Relaxed structures: WP2

Films of WP2 were cut with (010) or (100) faces. Each has the bulk's composition, and bare surfaces. The in-plane lattice was held at the bulk's, and all atoms relaxed.

The (100) surface of WP2 (Cmc21), 9.5 Å film, relaxed in PBEsol (GPAW):
36
Lattice="4.96 0 0 0 11.1453 0 0 0 20.8777" pbc="T T F"
P 4.332 4.803 6.373
P 1.852 6.343 6.373
P 0.88 3.174 6.607
P 3.36 7.971 6.607
W 0.085 0.968 6.699
W 2.565 10.177 6.699
W 2.471 4.535 8.004
W 4.951 6.61 8.004
P 3.542 2.269 8.065
P 1.062 8.876 8.065
P 1.919 0.839 8.169
P 4.399 10.306 8.169
P 0.993 3.296 9.633
P 4.365 4.78 9.558
P 1.885 6.366 9.558
P 3.473 7.849 9.633
W 0.008 1.023 9.723
W 2.488 10.122 9.723
P 3.473 2.277 11.244
W 2.488 4.55 11.155
W 0.008 6.596 11.155
P 0.993 8.869 11.244
P 1.885 0.793 11.319
P 4.365 10.352 11.319
P 4.399 4.733 12.709
P 1.919 6.412 12.709
P 1.062 3.303 12.813
P 3.542 7.842 12.813
W 4.951 1.037 12.873
W 2.471 10.108 12.873
W 2.565 4.605 14.179
W 0.085 6.541 14.179
P 3.36 2.399 14.271
P 0.88 8.747 14.271
P 1.852 0.77 14.505
P 4.332 10.375 14.505
